Relaxed structures: VB2

Films of VB2 with (11-20) faces were cut to different thicknesses. Each has the bulk's composition, and bare surfaces. The in-plane lattice was held at the bulk's, and all atoms relaxed.

The (11-20) surface of VB2 (P6/mmm), 4.5 Å film, relaxed in PBE (VASP):
9
Lattice="3.0291 0 0 0 5.1896 0 0 0 15.9962" pbc="T T F"
B 1.515 0.855 6.489
B 1.515 4.334 6.489
V 0 2.595 6.6
V 0 0 7.998
B 1.515 1.722 7.998
B 1.515 3.467 7.998
V 0 2.595 9.396
B 1.515 0.855 9.507
B 1.515 4.334 9.507

The (11-20) surface of VB2 (P6/mmm), 6.0 Å film, relaxed in PBE (VASP):
12
Lattice="3.0291 0 0 0 5.1896 0 0 0 17.4943" pbc="T T F"
B 1.515 0.845 6.476
B 1.515 4.345 6.476
V 0 2.595 6.62
V 0 0 7.993
B 1.515 1.718 7.982
B 1.515 3.471 7.982
B 1.515 0.876 9.513
V 0 2.595 9.501
B 1.515 4.313 9.513
V 0 0 10.875
B 1.515 1.75 11.019
B 1.515 3.44 11.019

The (11-20) surface of VB2 (P6/mmm), 7.5 Å film, relaxed in PBE (VASP):
15
Lattice="3.0291 0 0 0 5.1896 0 0 0 18.9924" pbc="T T F"
B 1.515 0.842 6.478
B 1.515 4.347 6.478
V 0 2.595 6.622
V 0 0 8.019
B 1.515 1.724 7.978
B 1.515 3.466 7.978
B 1.515 0.869 9.496
V 0 2.595 9.496
B 1.515 4.321 9.496
V 0 0 10.974
B 1.515 1.724 11.015
B 1.515 3.466 11.015
V 0 2.595 12.37
B 1.515 0.842 12.515
B 1.515 4.347 12.515

The (11-20) surface of VB2 (P6/mmm), 9.0 Å film, relaxed in PBE (VASP):
18
Lattice="3.0291 0 0 0 5.1896 0 0 0 20.4906" pbc="T T F"
B 1.515 0.845 6.479
B 1.515 4.345 6.479
V 0 2.595 6.629
V 0 0 8.008
B 1.515 1.721 7.98
B 1.515 3.469 7.98
B 1.515 0.867 9.496
V 0 2.595 9.502
B 1.515 4.323 9.496
V 0 0 10.989
B 1.515 1.728 10.995
B 1.515 3.462 10.995
B 1.515 0.874 12.51
V 0 2.595 12.482
B 1.515 4.316 12.51
V 0 0 13.861
B 1.515 1.75 14.012
B 1.515 3.44 14.012
